Crystal record: TlGeTe3 (P21/m)

TlGeTe3 was modelled from InGeTe3 (P21/m) by replacing In by Tl.

Method
PBEsol: plane-wave DFT (VASP), gave the structure
HSE06: hybrid DFT (VASP), at the PBEsol geometry
PET-OMat-S: machine-learned potential, relaxed for itself
r2SCAN: meta-GGA DFT (VASP), at the PBEsol geometry

Computing times, on virtual CPUs of a shared Intel Xeon server
Method | k-points | One run
PBEsol (VASP) | 6×8×3 | 3 min on 4 CPUs
r2SCAN (VASP) | 6×8×3 | 3.5 min on 8 CPUs
HSE06 (VASP) | 6×8×4 | 89 min on 16 CPUs
PET-OMat-S | n/a | under 1 s on 1 CPU
One run is the wall time to compute the 10-atom cell from scratch, at fixed geometry with those k-points, plus any analysis of its bands, orbitals and charges, which differs between methods. HSE06 (VASP) takes its exact exchange from every second k-point along each axis.

HSE06 tends to make a metal's bands too wide and its moments too large, so a GGA is often nearer to measurement. The density of states is a broadened average over interpolated bands, and can be 20% or more from the value at the Fermi level itself.

Structure
The crystal is monoclinic (P21/m). Its primitive cell in POSCAR format:
TlGeTe3
1.0
5.5361 0 -0.2372
0 4.2437 0
-1.0801 0 12.5044
Ge Tl Te
2 2 6
Direct
0.7433 0.75 0.9457
0.2567 0.25 0.0543
0.993 0.75 0.3702
0.007 0.25 0.6298
0.2235 0.75 0.8988
0.7765 0.25 0.1012
0.3504 0.75 0.5771
0.6496 0.25 0.4229
0.3396 0.75 0.2092
0.6604 0.25 0.7908

Properties
Property | PBEsol | HSE06 | PET-OMat-S | r2SCAN
Formation energy (eV/atom) | 0.001 | n/a | −0.003 | n/a
Volume per atom (Å³) | 29.27 | n/a | 31.82 | n/a
Density of states at E_F (states/eV per atom) | 0.44 | 0.26 | n/a | 0.37

It has no band gap in PBEsol, and the states at the Fermi level are mainly Te p. It has none in HSE06 either.

Stability
At 0 K, PET-OMat-S finds it unstable, with imaginary vibration at the zone centre (down to 28i cm⁻¹).